Orthorhombic Pt3Zn3SnSb from first principles

The starting structure is that of Ag3Sn (Pmmn), with half of the Sn replaced by Sb and Ag replaced by equal parts of Pt and Zn in one ordered arrangement.

How was it computed?
PBE: plane-wave DFT (VASP), gave the structure
PET-MAD-S 1.6: machine-learned potential, relaxed for itself

Computing times, on virtual CPUs of a shared server
Method | k-points | One run
PBE (VASP) | 8×6×8 | 5.2 min on 1 CPU
PET-MAD-S 1.6 | n/a | under 1 s on 1 CPU
One run is the wall time to compute the 8-atom cell from scratch, at fixed geometry with those k-points, plus any analysis of its bands, orbitals and charges, which differs between methods.

A machine-learned potential finds that this structure, once disturbed, distorts and gains at least 15 meV per atom. The density of states is a broadened average over interpolated bands, and can be 20% or more from the value at the Fermi level itself.

Where are the atoms?
The crystal is orthorhombic (Pmm2). Its primitive cell in JSON:
{"lattice_angstrom": [[0.0, 0.0, 4.8789], [-6.1435, 0.0, 0.0], [0.0, -4.6545, 0.0]], "species": ["Zn", "Zn", "Zn", "Sn", "Sb", "Pt", "Pt", "Pt"], "fractional": [[0.5, 0.0, 0.6571], [0.0, 0.273, 0.8704], [0.0, 0.727, 0.8704], [0.0, 0.0, 0.3491], [0.5, 0.5, 0.6299], [0.0, 0.5, 0.3726], [0.5, 0.2347, 0.1252], [0.5, 0.7653, 0.1252]]}

What does the calculation predict?
Formation energy (eV/atom): PBE gives −0.228, PET-MAD-S 1.6 gives −0.226
Volume per atom (Å³): PBE gives 17.44, PET-MAD-S 1.6 gives 17.16
Density of states at E_F (states/eV per atom): PBE gives 0.30

It has no band gap in PBE.

What is known of its stability?
At 0 K, PET-MAD-S 1.6 finds it unstable against strain.